Relaxed structures: CdHg2S2Se

In CdHg2S2Se, one S atom in 12 was replaced by P or Te. All runs used one cell of 36 atoms, in which the atoms and the lattice relaxed.

CdHg2S2Se (Cmc21), relaxed in HSE12+SOC:
{"group": "Cmc2_1", "cell": {"a": 12.664, "b": 7.31, "c": 6.889}, "sites": [["Cd", "4a", 0, 0.1777, 0.4841], ["Hg", "8b", 0.1714, 0.3374, 0.0002], ["S", "8b", 0.1682, 0.3353, 0.3711], ["Se", "4a", 0, 0.1688, 0.8694]]}

P substituting for S in CdHg2S2Se (Cmc21), 1 in 12, relaxed in r2SCAN:
36
Lattice="-0.0088 -7.3146 -6.9474 -6.3491 3.6574 -6.9556 6.3395 3.662 -6.9443" pbc="T T T"
Hg -2.152 -1.219 -17.441
Hg 2.194 -1.02 -17.357
Cd -0.077 2.38 -17.434
S -2.146 -1.238 -14.861
S 2.122 -1.239 -14.771
Se -0.012 2.431 -14.779
Cd -0.028 -2.354 -14.002
Cd 0.016 4.968 -13.997
Hg 4.236 -2.406 -13.904
Hg -2.167 1.117 -13.883
Hg 2.196 1.174 -13.897
Hg -4.128 -2.495 -13.721
P -4.306 -2.408 -11.301
Se -0.049 -2.389 -11.342
S 4.18 -2.445 -11.325
S -2.105 1.202 -11.317
S 2.13 1.204 -11.309
Se 0.05 4.873 -11.34
Cd -0.022 -4.929 -10.585
Cd 0.007 2.357 -10.515
Hg -4.165 2.462 -10.481
Hg -2.35 -1.24 -10.417
Hg 2.132 -1.206 -10.396
Hg 4.155 2.487 -10.385
Se 0.054 -4.899 -7.929
Se -0.022 2.424 -7.859
S -4.228 2.468 -7.908
S -2.105 -1.199 -7.828
S 2.139 -1.229 -7.832
S 4.229 2.46 -7.826
Cd 0.002 -2.398 -7.07
Hg 2.17 1.19 -6.974
Hg -2.241 1.201 -6.933
Se -0.022 -2.424 -4.403
S -2.151 1.211 -4.365
S 2.117 1.216 -4.4

P substituting for S in CdHg2S2Se (Cmc21), 1 in 12, relaxed in PBEsol:
36
Lattice="-0.0084 -7.2503 -6.8854 -6.2908 3.6241 -6.8921 6.2851 3.6305 -6.8834" pbc="T T T"
Hg -2.138 -1.201 -17.272
Cd -0.057 2.349 -17.284
Hg 2.167 -1.032 -17.204
S -2.128 -1.222 -14.72
S 2.104 -1.222 -14.642
Se -0.012 2.412 -14.648
Cd -0.026 -2.328 -13.876
Cd 0.02 4.929 -13.872
Hg 4.186 -2.395 -13.778
Hg -2.149 1.118 -13.758
Hg 2.173 1.169 -13.774
Hg -4.101 -2.468 -13.616
P -4.253 -2.393 -11.201
Se -0.039 -2.37 -11.238
S 4.149 -2.422 -11.224
S -2.087 1.188 -11.214
S 2.114 1.195 -11.211
Se 0.046 4.831 -11.237
Cd -0.021 -4.89 -10.491
Cd 0.007 2.334 -10.423
Hg -4.127 2.437 -10.379
Hg -2.305 -1.228 -10.324
Hg 2.127 -1.189 -10.306
Hg 4.123 2.465 -10.3
Se 0.047 -4.858 -7.856
S -2.089 -1.188 -7.76
S 2.118 -1.216 -7.763
S -4.186 2.446 -7.831
Se -0.017 2.406 -7.788
S 4.191 2.439 -7.76
Cd 0 -2.376 -7.006
Hg -2.209 1.189 -6.872
Hg 2.156 1.178 -6.906
Se -0.019 -2.407 -4.362
S 2.103 1.203 -4.357
S -2.132 1.2 -4.328

P substituting for S in CdHg2S2Se (Cmc21), 1 in 12, relaxed in HSE06:
36
Lattice="-0.0199 -7.3217 -6.9374 -6.3564 3.6498 -6.9441 6.3549 3.6719 -6.9309" pbc="T T T"
Hg -2.17 -1.214 -17.381
Cd -0.06 2.361 -17.413
Hg 2.173 -1.057 -17.344
S -2.162 -1.234 -14.812
S 2.117 -1.227 -14.752
Se -0.015 2.426 -14.752
Cd -0.032 -2.352 -13.975
Cd 0.015 4.97 -13.974
Hg 4.209 -2.424 -13.885
Hg -2.176 1.135 -13.864
Hg 2.195 1.184 -13.877
Hg -4.176 -2.502 -13.724
P -4.291 -2.431 -11.286
Se -0.029 -2.399 -11.311
S 4.187 -2.445 -11.306
S -2.113 1.202 -11.297
S 2.142 1.211 -11.292
Se 0.034 4.879 -11.314
Cd -0.025 -4.945 -10.557
Cd 0.007 2.355 -10.499
Hg -2.325 -1.246 -10.433
Hg 2.148 -1.196 -10.387
Hg -4.168 2.46 -10.448
Hg 4.174 2.491 -10.388
Se 0.018 -4.904 -7.897
S -4.228 2.454 -7.88
S -2.124 -1.208 -7.825
S 2.135 -1.221 -7.821
Se -0.015 2.426 -7.838
S 4.228 2.463 -7.823
Cd -0.007 -2.388 -7.054
Hg 2.174 1.194 -6.956
Hg -2.221 1.186 -6.936
Se -0.011 -2.427 -4.383
S -2.147 1.208 -4.365
S 2.135 1.216 -4.384

Te substituting for S in CdHg2S2Se (Cmc21), 1 in 12, relaxed in r2SCAN:
36
Lattice="0.0023 -7.3841 -6.9736 -6.392 3.6915 -6.971 6.3944 3.6903 -6.9739" pbc="T T T"
Hg -2.138 -1.206 -17.513
Cd -0.192 2.484 -17.426
Hg 2.223 -1.324 -17.31
S -2.093 -1.206 -14.922
S 2.154 -1.258 -14.761
Se -0.011 2.458 -14.791
Hg -4.18 -2.497 -14.201
Cd -0.014 -2.394 -14.042
Hg 2.214 1.191 -13.968
Cd 0.011 5.011 -14.045
Hg 4.265 -2.504 -13.921
Hg -2.207 1.161 -13.935
Te -4.28 -2.458 -11.401
S 4.194 -2.464 -11.351
Se 0.005 -2.449 -11.382
S -2.099 1.24 -11.362
S 2.144 1.216 -11.354
Se 0.026 4.896 -11.385
Cd -0.002 -4.993 -10.622
Cd 0.021 2.383 -10.561
Hg -4.186 2.457 -10.534
Hg 2.146 -1.192 -10.441
Hg 4.181 2.48 -10.435
Hg -2.095 -1.127 -10.338
Se -0.024 -4.906 -7.963
S 2.146 -1.224 -7.856
S -4.256 2.428 -7.947
Se 0 2.453 -7.888
S 4.256 2.464 -7.853
S -2.11 -1.197 -7.788
Cd 0.021 -2.399 -7.07
Hg 2.186 1.201 -6.955
Hg -2.212 1.255 -6.94
Se -0.029 -2.425 -4.408
S -2.126 1.187 -4.375
S 2.147 1.219 -4.381

Te substituting for S in CdHg2S2Se (Cmc21), 1 in 12, relaxed in PBEsol:
36
Lattice="0.0008 -7.3181 -6.9133 -6.3367 3.6576 -6.9111 6.3399 3.6586 -6.9135" pbc="T T T"
Hg -2.134 -1.193 -17.346
Cd -0.191 2.458 -17.278
Hg 2.197 -1.329 -17.167
S -2.083 -1.193 -14.787
Se -0.012 2.439 -14.662
S 2.133 -1.244 -14.639
Hg -4.15 -2.473 -14.064
Cd -0.017 -2.37 -13.923
Cd 0.013 4.974 -13.927
Hg 4.214 -2.483 -13.805
Hg -2.188 1.158 -13.814
Hg 2.193 1.181 -13.847
Te -4.24 -2.438 -11.291
Se 0.01 -2.428 -11.284
S 4.158 -2.444 -11.257
S -2.086 1.23 -11.264
S 2.128 1.206 -11.261
Se 0.017 4.855 -11.287
Cd -0.005 -4.952 -10.528
Cd 0.022 2.359 -10.473
Hg 2.139 -1.177 -10.352
Hg -4.15 2.442 -10.429
Hg -2.062 -1.111 -10.255
Hg 4.151 2.458 -10.348
Se -0.027 -4.866 -7.891
S -4.214 2.41 -7.871
S 2.128 -1.211 -7.791
Se 0.002 2.431 -7.822
S 4.218 2.443 -7.79
S -2.094 -1.189 -7.726
Cd 0.022 -2.376 -7.012
Hg -2.185 1.233 -6.886
Hg 2.171 1.189 -6.898
Se -0.023 -2.405 -4.371
S -2.109 1.175 -4.341
S 2.128 1.208 -4.346

Te substituting for S in CdHg2S2Se (Cmc21), 1 in 12, relaxed in HSE06:
36
Lattice="0.0008 -7.3862 -6.9659 -6.3959 3.693 -6.965 6.3964 3.6923 -6.9658" pbc="T T T"
Hg -2.158 -1.203 -17.473
Cd -0.19 2.481 -17.418
Hg 2.207 -1.338 -17.312
S -2.11 -1.203 -14.894
S 2.153 -1.251 -14.759
Se -0.013 2.459 -14.776
Hg -4.193 -2.496 -14.158
Cd -0.016 -2.389 -14.027
Hg 2.206 1.193 -13.951
Cd 0.009 5.018 -14.031
Hg 4.248 -2.505 -13.918
Hg -2.205 1.176 -13.924
Te -4.272 -2.461 -11.371
Se 0.013 -2.448 -11.363
Se 0.007 4.903 -11.366
S 4.197 -2.471 -11.345
S -2.112 1.245 -11.35
S 2.149 1.217 -11.343
Cd -0.006 -5 -10.6
Cd 0.018 2.382 -10.551
Hg -4.193 2.468 -10.503
Hg 2.159 -1.193 -10.44
Hg 4.194 2.482 -10.436
Hg -2.079 -1.122 -10.347
Se -0.025 -4.916 -7.94
S 2.149 -1.222 -7.853
S -4.249 2.436 -7.926
Se 0.002 2.452 -7.874
S 4.253 2.467 -7.852
S -2.119 -1.202 -7.793
Cd 0.018 -2.396 -7.065
Hg 2.189 1.2 -6.957
Hg -2.199 1.238 -6.944
Se -0.021 -2.423 -4.399
S -2.133 1.186 -4.376
S 2.149 1.218 -4.382

Te substituting for S in CdHg2S2Se (Cmc21), 1 in 12, relaxed in HSE12+SOC:
36
Lattice="0.0001 -7.3513 -6.9354 -6.3668 3.6749 -6.9345 6.3678 3.6753 -6.9351" pbc="T T T"
Hg -2.153 -1.195 -17.394
Cd -0.19 2.469 -17.34
Hg 2.196 -1.332 -17.236
S -2.108 -1.195 -14.831
S 2.147 -1.243 -14.698
Se -0.012 2.441 -14.706
Hg -4.175 -2.485 -14.093
Cd -0.018 -2.376 -13.966
Cd 0.01 4.996 -13.969
Hg 4.224 -2.495 -13.857
Hg -2.197 1.168 -13.861
Hg 2.199 1.185 -13.891
Te -4.248 -2.452 -11.323
S 4.173 -2.462 -11.3
Se 0.015 -2.429 -11.308
S -2.108 1.236 -11.303
S 2.146 1.208 -11.298
Se 0.005 4.885 -11.311
Cd -0.007 -4.978 -10.555
Cd 0.019 2.368 -10.505
Hg -4.17 2.459 -10.455
Hg 2.155 -1.185 -10.392
Hg 4.174 2.472 -10.39
Hg -2.069 -1.115 -10.301
Se -0.028 -4.9 -7.902
S -4.224 2.427 -7.894
S -2.115 -1.194 -7.763
S 2.146 -1.213 -7.822
Se 0.001 2.434 -7.834
S 4.229 2.458 -7.821
Cd 0.019 -2.384 -7.035
Hg -2.193 1.23 -6.912
Hg 2.181 1.193 -6.925
Se -0.019 -2.404 -4.375
S -2.131 1.178 -4.359
S 2.145 1.21 -4.366
